Relaxed structures from a DFT study of Zr on C's site in C (Fd-3m)

They can include metastable forms and reference structures, such as a clean host or a free molecule. Learned potentials proposed many of the starting structures, and made any amorphous part.

A periodic cell (C279Zr), relaxed in r2SCAN:
280
Lattice="0 -7.1195 10.6792 -7.1195 -10.6792 0 10.6792 0 -7.1195" pbc="T T T"
Zr 3.75 -9.979 -6.932
C 9.281 -1.42 -6.696
C 4.894 -7.551 -5.783
C 6.678 -5.777 -5.783
C 8.448 -4.011 -5.784
C 8.441 -0.447 -5.784
C 2.904 -9.134 -5.47
C 5.786 -6.668 -4.891
C 7.564 -4.894 -4.89
C 5.781 -3.116 -4.892
C 9.341 -3.121 -4.893
C 7.559 -1.339 -4.892
C 2.161 -10.213 -4.81
C 3.982 -8.389 -4.81
C 3.103 -11.12 -3.987
C 4.889 -9.331 -3.989
C 6.673 -7.562 -4.003
C 4.894 -5.774 -3.996
C 6.675 -4.002 -4.001
C 4.893 -2.226 -4.004
C 8.454 -2.225 -4.003
C 6.668 -0.446 -4
C 1.276 -9.344 -3.943
C 3.114 -7.504 -3.943
C 2.22 -12.014 -3.106
C 0.413 -10.232 -3.08
C 3.999 -10.227 -3.107
C 2.209 -8.439 -3.082
C 5.782 -8.448 -3.109
C 0.441 -6.668 -3.111
C 7.564 -6.674 -3.115
C 4 -6.64 -3.081
C 2.224 -4.888 -3.109
C 5.786 -4.889 -3.111
C 4.005 -3.113 -3.113
C 7.565 -3.114 -3.113
C 5.786 -1.338 -3.114
C 3.112 -12.905 -2.221
C -2.217 -11.124 -2.23
C 1.326 -11.124 -2.213
C 4.89 -11.117 -2.227
C -0.46 -9.341 -2.207
C 3.107 -9.338 -2.214
C 1.327 -7.554 -2.209
C 4.89 -7.554 -2.217
C -0.444 -5.78 -2.227
C 3.114 -5.765 -2.206
C 6.674 -5.783 -2.224
C 1.335 -4.008 -2.23
C 4.895 -4.001 -2.22
C 8.455 -4.005 -2.224
C 3.116 -2.224 -2.225
C 6.676 -2.226 -2.223
C 2.224 -13.796 -1.333
C 0.443 -12.016 -1.328
C 4.003 -12.007 -1.341
C -1.339 -10.231 -1.327
C 2.219 -10.232 -1.328
C 5.78 -10.23 -1.339
C 7.559 -8.455 -1.342
C -3.085 -8.439 -1.347
C 0.439 -8.449 -1.324
C 3.999 -8.449 -1.331
C -1.328 -6.665 -1.337
C 2.222 -6.665 -1.324
C 5.779 -6.672 -1.335
C 0.446 -4.894 -1.336
C 4.004 -4.885 -1.324
C 7.566 -4.895 -1.335
C 2.227 -3.118 -1.336
C 5.788 -3.115 -1.333
C 4.013 -1.335 -1.337
C 4.895 -12.891 -0.46
C -3.987 -11.119 -0.454
C 6.661 -7.565 -0.457
C 1.333 -2.238 -0.454
C 3.119 -14.684 -0.449
C 1.335 -12.907 -0.441
C -0.446 -11.124 -0.441
C 3.111 -11.123 -0.444
C -2.219 -9.338 -0.443
C 1.331 -9.341 -0.44
C 4.888 -9.343 -0.447
C -0.445 -7.557 -0.44
C 3.111 -7.56 -0.44
C -3.944 -7.505 -0.444
C -2.209 -5.767 -0.446
C 1.334 -5.779 -0.44
C 4.894 -5.782 -0.441
C 8.454 -5.79 -0.449
C -0.445 -4.008 -0.449
C 3.118 -4.002 -0.441
C 6.678 -4.007 -0.443
C 4.9 -2.226 -0.445
C 0.448 -13.798 0.449
C 4.011 -13.774 0.422
C -1.333 -12.014 0.446
C 2.223 -12.015 0.446
C 5.784 -12.007 0.436
C -3.107 -10.228 0.444
C 0.444 -10.233 0.448
C 4 -10.233 0.443
C 2.222 -8.451 0.448
C 5.775 -8.457 0.439
C -4.811 -8.39 0.424
C -1.331 -8.448 0.448
C 0.446 -6.67 0.448
C 4.002 -6.672 0.447
C 7.544 -6.683 0.424
C -3.082 -6.641 0.444
C -1.328 -4.888 0.444
C 2.225 -4.891 0.448
C 5.787 -4.896 0.447
C 9.349 -4.9 0.446
C 0.444 -3.119 0.442
C 4.012 -3.118 0.447
C 2.232 -1.339 0.445
C 1.341 -14.692 1.34
C -3.993 -12.912 1.326
C -0.443 -12.906 1.335
C 3.117 -12.902 1.332
C -2.222 -11.121 1.334
C 1.334 -11.124 1.335
C 4.888 -11.125 1.33
C 6.658 -9.354 1.326
C -3.989 -9.333 1.333
C -0.444 -9.341 1.337
C 3.111 -9.343 1.334
C -2.215 -7.554 1.337
C 1.334 -7.561 1.337
C 4.89 -7.565 1.333
C 8.411 -7.587 1.29
C -0.443 -5.78 1.337
C 3.114 -5.782 1.336
C 6.672 -5.791 1.332
C 10.253 -5.804 1.316
C 1.334 -4.004 1.335
C 4.898 -4.007 1.334
C -0.455 -2.24 1.332
C -5.713 -11.195 1.408
C 4.074 -15.517 2.166
C -1.334 -13.795 2.223
C 2.228 -13.797 2.227
C -6.676 -12.02 2.232
C -3.114 -12.009 2.221
C 0.445 -12.014 2.224
C 4.003 -12.013 2.223
C -4.889 -10.231 2.232
C -1.334 -10.231 2.224
C 2.223 -10.234 2.224
C 5.773 -10.242 2.22
C 0.446 -8.452 2.225
C 4.002 -8.456 2.223
C 7.537 -8.477 2.216
C -3.108 -8.448 2.226
C -1.33 -6.67 2.228
C 2.225 -6.673 2.225
C 5.78 -6.678 2.223
C 9.288 -6.746 2.166
C 0.446 -4.893 2.226
C 4.005 -4.894 2.223
C 7.567 -4.901 2.226
C 2.223 -3.113 2.222
C 1.318 -16.484 3.13
C -0.447 -14.684 3.115
C 3.131 -14.669 3.132
C -5.795 -12.913 3.125
C -2.226 -12.901 3.11
C 1.333 -12.902 3.117
C 4.896 -12.899 3.113
C -3.995 -11.111 3.123
C -0.446 -11.122 3.112
C 3.113 -11.124 3.113
C 6.656 -11.139 3.112
C 8.396 -9.406 3.114
C -2.222 -9.34 3.115
C 1.335 -9.343 3.113
C 4.889 -9.348 3.112
C -0.443 -7.562 3.115
C 3.114 -7.565 3.112
C 6.663 -7.574 3.111
C -2.225 -5.784 3.117
C 1.336 -5.783 3.114
C 4.893 -5.785 3.111
C -0.447 -4.008 3.117
C 3.114 -4.002 3.111
C -1.337 -15.574 4.001
C -3.116 -13.79 3.998
C 0.424 -13.776 4.007
C 4.01 -13.783 4.011
C -4.899 -12.008 4.002
C -1.341 -12.009 4
C 2.224 -12.012 4.004
C 5.778 -12.018 4.004
C 7.531 -10.267 4.002
C -3.111 -10.23 4.008
C 0.445 -10.234 4.001
C 4.003 -10.236 4.002
C -1.333 -8.453 4.003
C 2.226 -8.456 4.001
C 5.778 -8.46 4.003
C 0.447 -6.674 4.003
C 4.005 -6.675 4
C 7.553 -6.684 4.009
C -1.335 -4.896 4.006
C 2.226 -4.894 4.001
C 0.443 -3.121 4.01
C 2.168 -15.519 4.072
C -0.451 -16.463 4.895
C -2.225 -14.681 4.886
C 1.292 -14.641 4.914
C -4.007 -12.899 4.886
C -0.457 -12.895 4.888
C 3.112 -12.894 4.902
C -2.227 -11.121 4.89
C 1.333 -11.124 4.89
C 4.892 -11.124 4.896
C 6.664 -9.352 4.895
C -4.008 -9.34 4.893
C -0.445 -9.345 4.889
C 3.115 -9.346 4.89
C -2.227 -7.565 4.891
C 1.337 -7.566 4.889
C 4.894 -7.566 4.89
C -0.444 -5.786 4.893
C 3.118 -5.784 4.887
C 1.335 -4.006 4.893
C -3.108 -15.571 5.771
C 0.42 -15.566 5.802
C -4.893 -13.788 5.774
C -1.342 -13.789 5.78
C 2.217 -13.768 5.804
C -3.118 -12.011 5.778
C 0.439 -12.015 5.776
C 4.004 -12.008 5.789
C -1.337 -10.24 5.774
C 2.226 -10.235 5.779
C 0.447 -8.458 5.776
C 4.006 -8.458 5.78
C -1.334 -6.677 5.78
C 2.23 -6.676 5.776
C 5.788 -6.675 5.777
C 0.448 -4.897 5.781
C -2.209 -16.462 6.656
C -3.996 -14.677 6.657
C -0.456 -14.676 6.679
C -2.229 -12.902 6.666
C 1.329 -12.891 6.68
C -4.009 -11.12 6.667
C -0.447 -11.137 6.654
C 3.114 -11.12 6.677
C -2.231 -9.352 6.658
C 1.336 -9.35 6.663
C -0.446 -7.573 6.662
C 3.123 -7.565 6.664
C 1.343 -5.785 6.662
C -3.081 -17.352 7.531
C -4.873 -15.567 7.534
C 0.443 -10.265 7.531
C -1.342 -8.476 7.535
C 0.455 -6.684 7.549
C -1.335 -15.568 7.564
C -3.112 -13.789 7.556
C -1.338 -12.019 7.554
C -3.12 -10.238 7.556
C 2.229 -8.457 7.557
C -3.942 -16.463 8.395
C -2.214 -14.673 8.448
C -5.763 -14.641 8.408
C -4 -12.893 8.444
C -2.231 -11.134 8.443
C -0.444 -9.404 8.394
C 1.338 -7.566 8.44
C -4.808 -17.332 9.28
C -4.876 -13.769 9.335
C -3.115 -12.013 9.338
C -1.347 -10.262 9.328
C 0.425 -8.538 9.28
C -5.468 -16.251 10.021
C -0.656 -7.88 10.022

A periodic cell (C279Zr, charge +2), relaxed in r2SCAN:
280
Lattice="0 -7.1195 10.6792 -7.1195 -10.6792 0 10.6792 0 -7.1195" pbc="T T T"
Zr 3.623 -10.238 -6.674
C 9.299 -1.409 -6.718
C 4.901 -7.537 -5.774
C 6.677 -5.777 -5.781
C 8.451 -4.009 -5.786
C 8.431 -0.433 -5.799
C 2.884 -8.999 -5.442
C 5.79 -6.661 -4.885
C 7.565 -4.892 -4.891
C 5.785 -3.114 -4.893
C 9.343 -3.117 -4.897
C 7.563 -1.336 -4.893
C 2.182 -10.189 -4.822
C 4.015 -8.363 -4.805
C 3.121 -11.108 -3.986
C 4.9 -9.333 -3.978
C 6.678 -7.559 -4
C 4.896 -5.768 -3.994
C 6.677 -3.999 -4.003
C 4.896 -2.224 -4.006
C 8.459 -2.221 -4.007
C 6.67 -0.44 -4.003
C 1.277 -9.307 -3.945
C 3.103 -7.488 -3.929
C 2.223 -12.01 -3.111
C 0.423 -10.231 -3.091
C 4.007 -10.222 -3.1
C 2.211 -8.427 -3.074
C 5.788 -8.444 -3.104
C 0.436 -6.667 -3.108
C 7.565 -6.671 -3.113
C 4.008 -6.636 -3.077
C 2.225 -4.888 -3.108
C 5.789 -4.886 -3.11
C 4.008 -3.114 -3.115
C 7.567 -3.112 -3.115
C 5.787 -1.337 -3.115
C 3.116 -12.903 -2.223
C -2.219 -11.124 -2.228
C 1.33 -11.121 -2.217
C 4.894 -11.123 -2.219
C -0.46 -9.337 -2.21
C 3.109 -9.335 -2.208
C 4.893 -7.554 -2.212
C 1.321 -7.55 -2.201
C -0.453 -5.785 -2.223
C 3.114 -5.765 -2.203
C 6.675 -5.781 -2.223
C 1.336 -4.012 -2.229
C 4.898 -4.001 -2.221
C 8.456 -4.003 -2.226
C 3.121 -2.227 -2.227
C 6.678 -2.224 -2.225
C 2.224 -13.794 -1.335
C 0.444 -12.014 -1.331
C 4.002 -12.011 -1.335
C -1.339 -10.233 -1.328
C 2.219 -10.231 -1.327
C 5.78 -10.232 -1.334
C -3.109 -8.453 -1.334
C 7.558 -8.456 -1.343
C 0.435 -8.449 -1.322
C 4 -8.447 -1.327
C -1.338 -6.673 -1.333
C 2.221 -6.664 -1.322
C 5.782 -6.67 -1.333
C 0.444 -4.899 -1.337
C 4.007 -4.886 -1.325
C 7.565 -4.892 -1.337
C 2.232 -3.124 -1.34
C 5.79 -3.114 -1.335
C 4.015 -1.339 -1.338
C 6.662 -7.569 -0.455
C 8.452 -5.788 -0.452
C -0.447 -4.016 -0.451
C 1.344 -2.249 -0.454
C 3.116 -14.686 -0.448
C 1.335 -12.905 -0.443
C 4.891 -12.902 -0.45
C -3.985 -11.13 -0.449
C -0.446 -11.123 -0.442
C 3.11 -11.124 -0.443
C -2.224 -9.342 -0.44
C 1.329 -9.341 -0.438
C 4.886 -9.345 -0.445
C -0.45 -7.56 -0.437
C 3.11 -7.56 -0.438
C -3.981 -7.538 -0.437
C -2.223 -5.78 -0.443
C 1.332 -5.782 -0.437
C 4.895 -5.783 -0.441
C 3.121 -4.005 -0.439
C 6.677 -4.006 -0.444
C 4.903 -2.228 -0.444
C 0.446 -13.796 0.446
C 4.003 -13.788 0.438
C -1.332 -12.015 0.446
C 2.221 -12.014 0.447
C 5.778 -12.015 0.442
C -3.107 -10.234 0.448
C 0.442 -10.233 0.448
C 3.998 -10.235 0.444
C 2.22 -8.452 0.448
C 5.772 -8.457 0.438
C -4.854 -8.426 0.447
C -3.102 -6.66 0.448
C 0.442 -6.672 0.45
C 4.002 -6.673 0.447
C 7.545 -6.677 0.423
C -1.334 -4.895 0.444
C 2.226 -4.895 0.447
C 5.788 -4.897 0.446
C 9.342 -4.898 0.442
C 0.451 -3.128 0.436
C 4.02 -3.127 0.448
C 2.267 -1.362 0.446
C -1.335 -8.451 0.45
C 1.337 -14.687 1.337
C -3.977 -12.929 1.332
C -0.444 -12.906 1.336
C 3.113 -12.903 1.335
C -2.22 -11.125 1.338
C 1.332 -11.124 1.336
C 4.885 -11.128 1.331
C 6.651 -9.358 1.321
C -3.987 -9.337 1.343
C -0.446 -9.343 1.338
C 3.11 -9.344 1.335
C -2.22 -7.558 1.34
C 1.333 -7.563 1.338
C 4.888 -7.567 1.333
C 8.401 -7.602 1.277
C -0.445 -5.784 1.339
C 3.114 -5.785 1.336
C 6.671 -5.792 1.332
C 10.241 -5.801 1.315
C 1.339 -4.01 1.337
C 4.902 -4.012 1.335
C -0.438 -2.244 1.32
C -5.623 -11.221 1.431
C 4.024 -15.563 2.214
C -1.335 -13.797 2.223
C 2.221 -13.791 2.227
C -6.653 -12.025 2.237
C -3.106 -12.016 2.229
C 0.441 -12.012 2.224
C 4 -12.014 2.225
C -1.333 -10.233 2.227
C 2.221 -10.234 2.224
C 5.772 -10.243 2.221
C 0.444 -8.453 2.226
C 3.999 -8.456 2.223
C 7.53 -8.474 2.206
C -3.106 -8.448 2.23
C -1.333 -6.672 2.229
C 2.224 -6.674 2.225
C 5.777 -6.677 2.221
C 9.303 -6.718 2.153
C 0.446 -4.896 2.225
C 4.005 -4.897 2.224
C 7.563 -4.896 2.221
C 2.23 -3.121 2.225
C -4.857 -10.232 2.251
C 1.312 -16.477 3.125
C -0.45 -14.685 3.116
C 3.118 -14.666 3.129
C -5.782 -12.92 3.132
C -2.223 -12.906 3.115
C 1.329 -12.898 3.116
C 4.891 -12.901 3.115
C -3.981 -11.117 3.141
C -0.447 -11.124 3.115
C 3.111 -11.123 3.113
C 6.659 -11.137 3.109
C 8.396 -9.404 3.079
C -2.22 -9.342 3.119
C 1.333 -9.345 3.113
C 4.888 -9.347 3.111
C -0.443 -7.563 3.116
C 3.112 -7.566 3.113
C 6.657 -7.572 3.107
C -2.224 -5.782 3.116
C 1.336 -5.786 3.115
C 4.89 -5.787 3.113
C -0.443 -4.006 3.114
C 3.115 -4.008 3.116
C -1.343 -15.572 4.002
C 2.182 -15.501 4.046
C -3.118 -13.794 4.003
C 0.42 -13.774 4.002
C 4.006 -13.78 4.015
C -4.892 -12.012 4.011
C -1.341 -12.012 4.004
C 2.221 -12.009 4.004
C 5.779 -12.016 4.006
C 7.542 -10.257 4.003
C -3.104 -10.232 4.016
C 0.444 -10.234 4.002
C 4.002 -10.235 4.002
C -1.333 -8.453 4.004
C 2.224 -8.456 4.001
C 5.776 -8.458 4.002
C 0.446 -6.675 4.003
C 4.002 -6.677 4.002
C 7.543 -6.675 4.003
C -1.335 -4.894 4.004
C 2.225 -4.897 4.005
C 0.445 -3.122 4.012
C -0.461 -16.458 4.898
C -2.232 -14.684 4.894
C 1.279 -14.626 4.928
C -4.007 -12.906 4.896
C -0.46 -12.898 4.893
C 3.11 -12.888 4.902
C -2.225 -11.126 4.895
C 1.331 -11.124 4.891
C 4.893 -11.121 4.894
C -4.006 -9.343 4.896
C -0.447 -9.348 4.89
C 3.115 -9.346 4.89
C 6.668 -9.346 4.89
C -2.226 -7.565 4.891
C 1.336 -7.567 4.889
C 4.891 -7.566 4.892
C -0.444 -5.785 4.891
C 3.114 -5.787 4.892
C 1.335 -4.01 4.897
C -3.118 -15.575 5.781
C 0.411 -15.555 5.802
C -4.897 -13.795 5.784
C -1.349 -13.79 5.783
C 2.212 -13.755 5.81
C -3.119 -12.016 5.783
C 0.435 -12.014 5.777
C 4.006 -12.005 5.789
C -1.337 -10.243 5.776
C 2.227 -10.236 5.778
C 0.446 -8.46 5.775
C 4.005 -8.457 5.78
C -1.336 -6.676 5.777
C 2.226 -6.679 5.779
C 5.781 -6.674 5.783
C 0.445 -4.898 5.783
C -2.224 -16.463 6.669
C -4.008 -14.686 6.671
C -0.467 -14.671 6.686
C -2.236 -12.908 6.673
C 1.323 -12.885 6.686
C -4.013 -11.128 6.67
C -0.451 -11.142 6.656
C 3.115 -11.12 6.676
C -2.237 -9.358 6.652
C 1.336 -9.354 6.66
C -0.448 -7.573 6.657
C 3.119 -7.567 6.666
C 1.337 -5.788 6.667
C 0.447 -10.269 7.529
C -1.347 -8.481 7.523
C 0.449 -6.687 7.549
C -3.102 -17.356 7.551
C -4.892 -15.578 7.557
C -1.345 -15.57 7.57
C -3.122 -13.797 7.563
C -1.343 -12.025 7.554
C -3.125 -10.242 7.555
C 2.232 -8.464 7.552
C -3.981 -16.471 8.429
C -5.785 -14.67 8.438
C -2.239 -11.146 8.44
C -0.458 -9.421 8.376
C 1.342 -7.576 8.428
C -2.23 -14.681 8.457
C -4.012 -12.907 8.451
C -4.856 -17.355 9.321
C -4.895 -13.79 9.345
C -3.124 -12.023 9.34
C -1.349 -10.274 9.317
C 0.454 -8.545 9.255
C -0.679 -7.911 9.89
C -5.625 -16.365 10.141

A periodic cell (C279Zr, charge -1, atomic moments summing to 0.6 μB), relaxed in r2SCAN:
280
Lattice="0 -7.1195 10.6792 -7.1195 -10.6792 0 10.6792 0 -7.1195" pbc="T T T"
Zr 3.989 -10.234 -6.672
C 9.288 -1.4 -6.708
C 4.89 -7.543 -5.788
C 6.676 -5.778 -5.784
C 8.45 -4.011 -5.783
C 8.445 -0.443 -5.793
C 2.887 -9.103 -5.561
C 2.179 -10.202 -4.853
C 5.783 -6.667 -4.894
C 7.564 -4.895 -4.891
C 5.781 -3.115 -4.893
C 9.345 -3.12 -4.894
C 7.563 -1.337 -4.896
C 3.972 -8.391 -4.846
C 3.121 -11.118 -4.002
C 1.291 -9.345 -3.965
C 4.884 -9.344 -4.004
C 6.67 -7.563 -4.007
C 3.113 -7.51 -3.961
C 4.892 -5.774 -3.999
C 6.675 -4.002 -4.003
C 4.893 -2.226 -4.002
C 8.457 -2.224 -4.007
C 6.67 -0.446 -4.002
C 2.225 -12.014 -3.115
C 0.421 -10.231 -3.092
C 4.003 -10.23 -3.116
C 5.779 -8.451 -3.117
C 2.214 -8.442 -3.096
C 0.443 -6.67 -3.113
C 7.562 -6.675 -3.116
C 3.998 -6.645 -3.09
C 2.224 -4.89 -3.109
C 5.785 -4.89 -3.113
C 4.004 -3.113 -3.111
C 7.567 -3.113 -3.116
C 5.785 -1.337 -3.114
C 3.114 -12.907 -2.222
C -2.22 -11.124 -2.225
C 1.331 -11.123 -2.221
C 4.894 -11.12 -2.226
C -0.457 -9.343 -2.212
C 3.109 -9.339 -2.221
C 1.329 -7.558 -2.215
C 4.888 -7.557 -2.225
C -0.444 -5.784 -2.225
C 3.115 -5.769 -2.21
C 6.672 -5.784 -2.226
C 1.337 -4.009 -2.225
C 4.895 -4.003 -2.221
C 8.454 -4.005 -2.226
C 3.114 -2.225 -2.22
C 6.677 -2.226 -2.225
C 2.223 -13.795 -1.335
C 0.445 -12.015 -1.333
C 4.004 -12.006 -1.343
C -1.339 -10.232 -1.327
C 2.221 -10.232 -1.334
C 5.782 -10.231 -1.337
C 0.44 -8.45 -1.328
C 4.001 -8.451 -1.335
C 7.558 -8.455 -1.341
C -3.097 -8.443 -1.339
C -1.33 -6.669 -1.335
C 2.223 -6.669 -1.328
C 5.778 -6.676 -1.34
C 0.447 -4.897 -1.334
C 4.005 -4.89 -1.326
C 7.565 -4.894 -1.337
C 2.227 -3.119 -1.33
C 5.789 -3.115 -1.335
C 4.008 -1.336 -1.331
C 4.893 -12.889 -0.461
C 6.661 -7.564 -0.459
C 8.451 -5.787 -0.45
C 3.114 -14.682 -0.448
C 1.333 -12.905 -0.444
C -3.994 -11.122 -0.436
C -0.445 -11.123 -0.443
C 3.111 -11.121 -0.448
C -2.222 -9.341 -0.441
C 1.332 -9.341 -0.444
C 4.889 -9.343 -0.448
C -0.445 -7.56 -0.441
C 3.113 -7.562 -0.443
C -3.959 -7.512 -0.442
C -2.211 -5.769 -0.444
C 1.336 -5.785 -0.441
C 4.895 -5.785 -0.445
C -0.442 -4.01 -0.446
C 3.123 -4.008 -0.438
C 6.677 -4.008 -0.445
C 1.336 -2.241 -0.439
C 4.903 -2.23 -0.442
C 0.447 -13.796 0.446
C 4.007 -13.767 0.419
C -1.331 -12.015 0.446
C 2.221 -12.01 0.443
C 5.783 -12.007 0.438
C -3.11 -10.232 0.449
C 0.444 -10.231 0.446
C 4 -10.233 0.441
C 2.223 -8.453 0.446
C 5.777 -8.457 0.439
C -4.842 -8.394 0.415
C -1.333 -8.45 0.448
C 0.445 -6.673 0.449
C 4.005 -6.676 0.446
C 7.544 -6.683 0.421
C -3.088 -6.645 0.442
C -1.328 -4.89 0.445
C 2.228 -4.899 0.449
C 5.792 -4.905 0.447
C 9.345 -4.896 0.444
C 0.45 -3.126 0.447
C 4.034 -3.142 0.453
C 2.282 -1.394 0.478
C 1.336 -14.686 1.336
C -3.954 -12.955 1.336
C -0.444 -12.905 1.335
C 3.112 -12.896 1.328
C -2.218 -11.125 1.339
C 1.332 -11.12 1.333
C 4.889 -11.122 1.329
C 6.662 -9.35 1.328
C -3.997 -9.343 1.331
C -0.445 -9.34 1.337
C 3.112 -9.343 1.333
C -2.22 -7.557 1.337
C 1.335 -7.563 1.337
C 4.892 -7.567 1.333
C 8.413 -7.566 1.293
C -0.444 -5.784 1.339
C 3.117 -5.788 1.337
C 6.675 -5.792 1.329
C 10.241 -5.792 1.331
C 1.34 -4.015 1.341
C 4.911 -4.022 1.335
C -0.442 -2.244 1.332
C -5.56 -11.354 1.55
C 4.035 -15.519 2.178
C -1.33 -13.8 2.225
C 2.222 -13.788 2.223
C -3.094 -12.023 2.233
C 0.443 -12.009 2.223
C 4.001 -12.01 2.22
C -1.332 -10.231 2.226
C 2.223 -10.232 2.223
C 5.776 -10.24 2.221
C -3.113 -8.451 2.225
C 0.446 -8.453 2.226
C 4.003 -8.456 2.223
C 7.542 -8.468 2.215
C -1.332 -6.674 2.229
C 2.226 -6.677 2.227
C 5.784 -6.679 2.223
C 9.3 -6.709 2.181
C 0.447 -4.9 2.23
C 4.012 -4.904 2.227
C 7.564 -4.898 2.225
C 2.237 -3.14 2.236
C -6.642 -12.071 2.272
C -4.852 -10.261 2.265
C 1.327 -16.469 3.12
C -0.447 -14.682 3.113
C 3.113 -14.666 3.117
C -2.217 -12.906 3.118
C 1.327 -12.895 3.113
C 4.889 -12.898 3.112
C -0.446 -11.121 3.116
C 3.111 -11.121 3.111
C 6.657 -11.139 3.114
C 8.404 -9.399 3.115
C -2.221 -9.342 3.119
C 1.334 -9.343 3.115
C 4.891 -9.347 3.112
C -0.443 -7.563 3.118
C 3.115 -7.567 3.115
C 6.667 -7.571 3.111
C -2.226 -5.786 3.117
C 1.337 -5.789 3.119
C 4.896 -5.79 3.115
C -0.444 -4.013 3.121
C 3.121 -4.018 3.12
C -5.785 -12.954 3.159
C -3.965 -11.119 3.153
C -1.335 -15.575 4.002
C 2.168 -15.511 4.036
C -3.111 -13.797 4.006
C 0.417 -13.767 4.005
C 3.999 -13.782 4.003
C -4.887 -12.021 4.021
C -1.339 -12.008 4.009
C 2.221 -12.008 4.002
C 5.776 -12.018 4.003
C 7.535 -10.264 4.001
C -3.096 -10.233 4.026
C 0.445 -10.233 4.004
C 4.003 -10.235 4.003
C -1.333 -8.453 4.005
C 2.226 -8.456 4.004
C 5.78 -8.459 4.004
C 0.447 -6.677 4.008
C 4.007 -6.68 4.005
C 7.56 -6.677 4.001
C -1.335 -4.899 4.007
C 2.229 -4.904 4.011
C 0.449 -3.143 4.03
C -0.448 -16.463 4.892
C -2.224 -14.685 4.892
C 1.285 -14.63 4.892
C -4.001 -12.907 4.899
C -0.459 -12.892 4.89
C 3.109 -12.892 4.897
C -2.218 -11.12 4.903
C 1.332 -11.122 4.893
C 4.891 -11.123 4.895
C 6.667 -9.351 4.894
C -4.007 -9.341 4.894
C -0.445 -9.345 4.895
C 3.115 -9.346 4.893
C -2.227 -7.565 4.893
C 1.337 -7.567 4.896
C 4.894 -7.568 4.894
C -0.445 -5.788 4.897
C 3.118 -5.79 4.896
C 1.336 -4.021 4.909
C -3.11 -15.575 5.78
C 0.424 -15.563 5.79
C -4.891 -13.795 5.784
C -1.341 -13.79 5.784
C 2.213 -13.768 5.793
C -3.112 -12.014 5.787
C 0.438 -12.014 5.779
C 4.003 -12.008 5.786
C -1.332 -10.239 5.785
C 2.225 -10.234 5.783
C 0.446 -8.457 5.783
C 4.005 -8.458 5.784
C -1.336 -6.677 5.783
C 2.228 -6.679 5.786
C 5.788 -6.675 5.778
C 0.447 -4.903 5.792
C -2.213 -16.465 6.663
C -4.001 -14.683 6.669
C -0.453 -14.678 6.677
C -2.227 -12.905 6.675
C 1.33 -12.892 6.678
C -4.007 -11.121 6.67
C -0.443 -11.136 6.663
C 3.114 -11.121 6.678
C -2.229 -9.348 6.665
C 1.335 -9.35 6.671
C -0.447 -7.569 6.669
C 3.119 -7.567 6.673
C 1.337 -5.789 6.675
C -3.092 -17.352 7.544
C -4.886 -15.568 7.549
C 0.444 -10.262 7.542
C -1.342 -8.467 7.545
C -1.335 -15.57 7.565
C -3.115 -13.793 7.563
C -1.336 -12.02 7.559
C -3.118 -10.236 7.559
C 2.225 -8.457 7.566
C 0.446 -6.679 7.565
C -3.964 -16.468 8.419
C -5.788 -14.636 8.411
C -4.005 -12.896 8.448
C -2.229 -11.133 8.448
C -0.443 -9.396 8.409
C -2.219 -14.678 8.453
C 1.327 -7.563 8.454
C -4.851 -17.326 9.308
C -4.888 -13.771 9.334
C -3.116 -12.014 9.34
C -1.343 -10.259 9.334
C 0.414 -8.516 9.297
C -5.566 -16.236 10.024
C -0.673 -7.805 10.009
